Relaxed structures: SiO2

Hydrostatic pressure was applied to SiO2. The atoms and the lattice relaxed at each pressure.

SiO2 (P3221), at 5 GPa, relaxed in PBE (VASP):
{"group": "P3_221", "cell": {"a": 4.813, "c": 5.35}, "sites": [["O", "6c", 0.1187, 0.7132, 0.5632], ["Si", "3a", 0, 0.4579, "1/3"]]}

SiO2 (P3221), at 10 GPa, relaxed in PBE (VASP):
{"group": "P3_221", "cell": {"a": 4.671, "c": 5.267}, "sites": [["O", "6c", 0.0967, 0.6994, 0.5725], ["Si", "3a", 0, 0.4483, "1/3"]]}

SiO2 (P3221), at 20 GPa, relaxed in PBE (VASP):
{"group": "P3_221", "cell": {"a": 4.463, "c": 5.177}, "sites": [["O", "6c", 0.0664, 0.6842, 0.5805], ["Si", "3a", 0, 0.4359, "1/3"]]}
